Relaxed structures: Nb4O5

Films of Nb4O5 with (001) faces were cut to different thicknesses. Each has the bulk's composition, and bare surfaces. The in-plane lattice was held at the bulk's, and all atoms relaxed.

The (001) surface of Nb4O5 (P42/nmc), 4.8 Å film, relaxed in r2SCAN:
18
Lattice="6.6616 0 0 0 6.6616 0 0 0 17.3363" pbc="T T F"
Nb 2.026 0 6.741
Nb 4.635 0 6.741
O 0 0 7.118
O 1.794 1.848 7.426
O 4.868 1.848 7.426
O 1.794 4.813 7.426
O 4.868 4.813 7.426
Nb 0 1.926 8.581
Nb 0 4.735 8.581
Nb 3.331 1.405 8.755
Nb 3.331 5.257 8.755
O 1.537 1.483 9.91
O 5.125 1.483 9.91
O 1.537 5.179 9.91
O 5.125 5.179 9.91
O 3.331 3.331 10.218
Nb 1.304 3.331 10.596
Nb 5.357 3.331 10.596

The (001) surface of Nb4O5 (P42/nmc), 4.8 Å film, relaxed in PBEsol:
18
Lattice="6.6239 0 0 0 6.6239 0 0 0 17.3363" pbc="T T F"
Nb 2.017 0 6.759
Nb 4.607 0 6.759
O 0 0 7.156
O 1.78 1.847 7.429
O 4.844 1.847 7.429
O 1.78 4.777 7.429
O 4.844 4.777 7.429
Nb 0 1.902 8.579
Nb 0 4.722 8.579
Nb 3.312 1.41 8.757
Nb 3.312 5.214 8.757
O 1.532 1.465 9.907
O 5.092 1.465 9.907
O 1.532 5.159 9.907
O 5.092 5.159 9.907
O 3.312 3.312 10.18
Nb 1.295 3.312 10.577
Nb 5.329 3.312 10.577

The (001) surface of Nb4O5 (P42/nmc), 7.2 Å film, relaxed in r2SCAN:
27
Lattice="6.6616 0 0 0 6.6616 0 0 0 19.7256" pbc="T T F"
Nb 2.049 0 6.761
Nb 4.613 0 6.761
O 0 0 7.017
O 1.794 1.867 7.424
O 4.868 1.867 7.424
O 1.794 4.795 7.424
O 4.868 4.795 7.424
Nb 0 2.006 8.474
Nb 0 4.656 8.474
Nb 3.331 1.435 8.794
Nb 3.331 5.227 8.794
O 1.409 1.409 9.863
O 5.253 1.409 9.863
O 3.331 3.331 9.863
O 1.409 5.253 9.863
O 5.253 5.253 9.863
Nb 1.435 3.331 10.931
Nb 5.227 3.331 10.931
Nb 2.006 0 11.252
Nb 4.656 0 11.252
O 1.867 1.794 12.302
O 4.795 1.794 12.302
O 1.867 4.868 12.302
O 4.795 4.868 12.302
O 0 0 12.709
Nb 0 2.049 12.965
Nb 0 4.613 12.965

The (001) surface of Nb4O5 (P42/nmc), 7.2 Å film, relaxed in PBEsol:
27
Lattice="6.6239 0 0 0 6.6239 0 0 0 19.7256" pbc="T T F"
Nb 2.038 0 6.775
Nb 4.586 0 6.775
O 0 0 6.977
O 1.79 1.86 7.434
O 4.834 1.86 7.434
O 1.79 4.764 7.434
O 4.834 4.764 7.434
Nb 0 1.986 8.47
Nb 0 4.638 8.47
Nb 3.312 1.425 8.816
Nb 3.312 5.199 8.816
O 1.395 1.395 9.863
O 5.229 1.395 9.863
O 3.312 3.312 9.863
O 1.395 5.229 9.863
O 5.229 5.229 9.863
Nb 1.425 3.312 10.909
Nb 5.199 3.312 10.909
Nb 1.986 0 11.255
Nb 4.638 0 11.255
O 1.86 1.79 12.291
O 4.764 1.79 12.291
O 1.86 4.834 12.291
O 4.764 4.834 12.291
O 0 0 12.749
Nb 0 2.038 12.951
Nb 0 4.586 12.951

The (001) surface of Nb4O5 (P42/nmc), 9.6 Å film, relaxed in r2SCAN:
36
Lattice="6.6616 0 0 0 6.6616 0 0 0 22.1149" pbc="T T F"
Nb 2.057 0 6.751
Nb 4.604 0 6.751
O 0 0 6.951
O 1.805 1.864 7.426
O 4.857 1.864 7.426
O 1.805 4.798 7.426
O 4.857 4.798 7.426
Nb 0 2.004 8.434
Nb 0 4.658 8.434
Nb 3.331 1.435 8.811
Nb 3.331 5.227 8.811
O 3.331 3.331 9.801
O 1.384 1.443 9.865
O 5.277 1.443 9.865
O 1.384 5.218 9.865
O 5.277 5.218 9.865
Nb 1.353 3.331 10.876
Nb 5.309 3.331 10.876
Nb 1.978 0 11.239
Nb 4.683 0 11.239
O 0 0 12.314
O 1.946 1.887 12.25
O 4.715 1.887 12.25
O 1.946 4.774 12.25
O 4.715 4.774 12.25
Nb 0 1.896 13.304
Nb 0 4.765 13.304
Nb 3.331 1.327 13.681
Nb 3.331 5.335 13.681
O 1.526 1.467 14.689
O 5.136 1.467 14.689
O 1.526 5.194 14.689
O 5.136 5.194 14.689
O 3.331 3.331 15.164
Nb 1.273 3.331 15.364
Nb 5.388 3.331 15.364

The (001) surface of Nb4O5 (P42/nmc), 9.6 Å film, relaxed in PBEsol:
36
Lattice="6.6239 0 0 0 6.6239 0 0 0 22.1149" pbc="T T F"
Nb 2.045 0 6.778
Nb 4.579 0 6.778
O 0 0 6.936
O 1.798 1.858 7.446
O 4.826 1.858 7.446
O 1.798 4.766 7.446
O 4.826 4.766 7.446
Nb 0 1.983 8.443
Nb 0 4.641 8.443
Nb 3.312 1.423 8.837
Nb 3.312 5.201 8.837
O 3.312 3.312 9.827
O 1.373 1.428 9.874
O 5.25 1.428 9.874
O 1.373 5.196 9.874
O 5.25 5.196 9.874
Nb 1.35 3.312 10.862
Nb 5.274 3.312 10.862
Nb 1.962 0 11.253
Nb 4.662 0 11.253
O 1.938 1.884 12.241
O 4.685 1.884 12.241
O 1.938 4.74 12.241
O 4.685 4.74 12.241
O 0 0 12.288
Nb 0 1.889 13.277
Nb 0 4.735 13.277
Nb 3.312 1.329 13.672
Nb 3.312 5.295 13.672
O 1.514 1.454 14.669
O 5.11 1.454 14.669
O 1.514 5.17 14.669
O 5.11 5.17 14.669
O 3.312 3.312 15.179
Nb 1.267 3.312 15.337
Nb 5.357 3.312 15.337
